Crystal record: Y3Ni4Sn4 (Immm)

Y3Ni4Sn4 was modelled from Y3Cu4Ge4 (Immm) by replacing Cu by Ni, then replacing Ge by Sn.

How was it computed?
r2SCAN: meta-GGA DFT, gave the structure
HSE06: hybrid DFT, relaxed for itself
PBEsol: plane-wave DFT, relaxed for itself

Computing times, on virtual CPUs of a shared AMD EPYC server
Method | k-points | One run
r2SCAN | 8×8×8 | 80 s on 2 CPUs
PBEsol | 8×8×8 | 1.8 min on 1 CPU
r2SCAN+rVV10 | 8×8×8 | 48 s on 2 CPUs
HSE06 | 8×8×8 | 61 s on 16 CPUs
One run is the wall time to compute the 11-atom cell from scratch, at fixed geometry with those k-points, plus any analysis of its bands, orbitals and charges, which differs between methods.

The properties listed below are for a state with no moment on Ni. HSE06 tends to make a metal's bands too wide and its moments too large, so a GGA is often nearer to measurement. The density of states is a broadened average over interpolated bands, and can be 20% or more from the value at the Fermi level itself.

Where are the atoms?
The crystal is orthorhombic (Immm). Its primitive cell in POSCAR format:
Y3Ni4Sn4
1.0
0 -4.3453 0
0 0 7.0098
-7.0923 2.1726 -3.5049
Ni Sn Y
4 4 3
Direct
0.6795 0.9867 0.3591
0.3205 0.0133 0.6409
0.6795 0.3724 0.3591
0.3205 0.6276 0.6409
0.5 0.7029 0
0.5 0.2971 0
0.784 0.784 0.568
0.216 0.216 0.432
0 0 0
0.1319 0.6319 0.2638
0.8681 0.3681 0.7362

What is known of its stability?
At 0 K, PBEsol finds no imaginary vibration at the zone centre.

What does the calculation predict?
Formation energy (eV/atom): r2SCAN gives −0.584, HSE06 gives −0.631, PBEsol gives −0.618
Volume per atom (Å³): r2SCAN gives 19.64, HSE06 gives 19.56, PBEsol gives 19.12
Bulk modulus (GPa): PBEsol gives 106
Density of states within 0.4 eV of E_F (states/eV per atom): r2SCAN gives 0.63, HSE06 gives 0.43, PBEsol gives 0.68
Shear modulus (GPa): PBEsol gives 47
Debye temperature from elasticity (K): PBEsol gives 308

It has no band gap in r2SCAN, and the states at the Fermi level are mainly Ni d, Y d and Sn p. It has none in HSE06 either.